Relaxed structures: Ga3AlO6

Hydrostatic pressure was applied to Ga3AlO6. The atoms and the lattice relaxed at each pressure.

Ga3AlO6 (Cm), at 3 GPa, relaxed in PBEsol (VASP):
{"group": "Cm", "cell": {"a": 12.056, "b": 2.991, "c": 5.751, "beta": 103.96}, "sites": [["Al", "2a", 0.1595, 0.5, 0.3158], ["Ga", "2a", 0.0947, 0, 0.7997], ["Ga", "2a", 0.3408, 0, 0.6834], ["Ga", "2a", 0.4106, 0.5, 0.2053], ["O", "2a", 0.0009, 0.5, 0.2562], ["O", "2a", 0.0039, 0.5, 0.7443], ["O", "2a", 0.1651, 0, 0.1186], ["O", "2a", 0.1708, 0, 0.5531], ["O", "2a", 0.3236, 0.5, 0.4324], ["O", "2a", 0.3299, 0.5, 0.8911]]}

Ga3AlO6 (Cm), at 6 GPa, relaxed in PBEsol (VASP):
{"group": "Cm", "cell": {"a": 11.961, "b": 2.977, "c": 5.732, "beta": 103.97}, "sites": [["Al", "2a", 0.3403, 0, 0.684], ["Ga", "2a", 0.0902, 0, 0.7958], ["Ga", "2a", 0.1593, 0.5, 0.3165], ["Ga", "2a", 0.4042, 0.5, 0.1993], ["O", "2a", 0.1723, 0, 0.1093], ["O", "2a", 0.1757, 0, 0.5661], ["O", "2a", 0.3299, 0.5, 0.4485], ["O", "2a", 0.3331, 0.5, 0.8807], ["O", "2a", 0.4958, 0, 0.2542], ["O", "2a", 0.4992, 0, 0.7455]]}

Ga3AlO6 (Cm), at 9 GPa, relaxed in PBEsol (VASP):
{"group": "Cm", "cell": {"a": 11.866, "b": 2.964, "c": 5.717, "beta": 103.99}, "sites": [["Al", "2a", 0.3401, 0, 0.6837], ["Ga", "2a", 0.0911, 0, 0.7971], ["Ga", "2a", 0.1593, 0.5, 0.3165], ["Ga", "2a", 0.4031, 0.5, 0.198], ["O", "2a", 0.1746, 0, 0.11], ["O", "2a", 0.1751, 0, 0.5645], ["O", "2a", 0.3306, 0.5, 0.4501], ["O", "2a", 0.3312, 0.5, 0.8799], ["O", "2a", 0.4955, 0, 0.2526], ["O", "2a", 0.4995, 0, 0.7475]]}

Ga3AlO6 (Cm), at 12 GPa, relaxed in PBEsol (VASP):
{"group": "Cm", "cell": {"a": 11.755, "b": 2.953, "c": 5.71, "beta": 104.08}, "sites": [["Al", "2a", 0.1599, 0.5, 0.3168], ["Ga", "2a", 0.0988, 0, 0.8038], ["Ga", "2a", 0.3408, 0, 0.6832], ["Ga", "2a", 0.4074, 0.5, 0.2009], ["O", "2a", 0.0053, 0.5, 0.7498], ["O", "2a", 0.1685, 0, 0.548], ["O", "2a", 0.171, 0, 0.1217], ["O", "2a", 0.3227, 0.5, 0.8886], ["O", "2a", 0.3259, 0.5, 0.4375], ["O", "2a", 0.4998, 0, 0.2497]]}
